Relaxed structures: GeSiC

Films of GeSiC with (010) faces were cut to different thicknesses. Each has the bulk's composition, and bare surfaces. Indices refer to the conventional cell of the ordered crystal (Imm2). On the tetragonal axes of the simpler crystal in which Si and Ge aren't told apart, (010) is of the type {100}. The in-plane lattice was held at the bulk's, and all atoms relaxed.

The (010) surface of GeSiC (Imm2), 6.9 Å film, relaxed in PBEsol (GPAW):
24
Lattice="14.7686 0 0 0 3.3723 0 0 0 18.1414" pbc="T T F"
Si 1.872 0 6.375
Si 8.067 1.686 6.413
C 2.642 1.686 6.521
C 11.456 1.686 6.526
Ge 10.497 0 6.786
Ge 6.576 0 7.278
Si 14.63 0 7.545
Ge 12.921 1.686 7.755
Ge 3.842 1.686 8.099
C 4.951 0 8.362
C 9.767 0 8.678
Si 8.775 1.686 8.745
Si 1.391 0 9.397
C 2.382 1.686 9.463
C 12.336 1.686 9.78
Ge 11.226 0 10.043
Ge 5.537 0 10.387
Si 7.245 1.686 10.596
Ge 13.961 1.686 10.863
Ge 3.112 1.686 11.355
C 4.072 0 11.615
C 10.026 0 11.621
Si 0.682 0 11.728
Si 9.256 1.686 11.767
